Computed properties of Cd2Hg4SeS5 (Cm)

Cd2Hg4SeS5 was modelled from CdHg2S3 (Cmc21) by replacing 16.7% of the S by Se in an ordered pattern.

Our DFT code relaxed the cell in r2SCAN, with our DFT code's soft PAW datasets, plane waves to 500 eV, Gaussian smearing of 0.02 eV. That geometry also served for G0W0@r2SCAN (VASP). A copy was also relaxed with PBEsol (our DFT code).

Computing times, on virtual CPUs of a shared AMD EPYC server
Method | k-points | One run
r2SCAN (our DFT code) | 4×4×4 | 1.8 min on 1 CPU
PBEsol (our DFT code) | 4×4×4 | 74 s on 1 CPU
r2SCAN+D4 (our DFT code) | 4×4×4 | 74 s on 1 CPU
HLE17 (VASP) | 4×4×4 | not given
HSE06 (VASP) | 2×2×2 | not given
HSEsol (VASP) | 2×2×2 | not given
G0W0@r2SCAN (VASP) | 2×2×2 | not given
One run is the wall time to compute the 12-atom cell from scratch, at fixed geometry with those k-points, plus any analysis of its bands, orbitals and charges, which differs between methods.

The G0W0@r2SCAN gap is rough, as its basis and k-mesh aren't fully converged. Spin-orbit coupling is left out of the properties listed below, though the crystal holds Hg. The formation energy's elemental references include the S8 molecule.

The crystal is monoclinic, Cm (No. 8), with a = 7.295 Å, b = 12.626 Å, c = 6.875 Å, β = 90.0°. Its sites are Se 2a (0.664, 0, 0.873); S 2a (0.333, 0, 0.375), 4b (0.335, 0.3328, 0.378), 4b (0.167, 0.1655, 0.877); Cd 2a (0.667, 0, 0.486), 2a (0.323, 0, 0.005); Hg 4b (0.337, 0.3287, 0.004), 4b (0.167, 0.1666, 0.503).

Band gap (eV): r2SCAN gives 0.33, G0W0@r2SCAN gives 0.60, PBEsol gives 0.00
Formation energy (eV/atom): r2SCAN gives −0.419, PBEsol gives −0.336
Volume per atom (Å³): r2SCAN gives 26.38, PBEsol gives 25.70
Bulk modulus (GPa): PBEsol gives 58

In r2SCAN the valence edge is mainly S p; the conduction edge is mainly Hg s, S s and Cd s. The hybrid HSE06 in the program VASP disagrees on the band gap, giving 0.93 eV. HLE17 in the program VASP disagrees on the band gap, giving 0.87 eV.

At 0 K, r2SCAN finds no imaginary vibration at the zone centre. Its r2SCAN energy of mixing from CdHg2S3 and CdHg2Se3 in the Cmc21 structure is +4 meV/atom.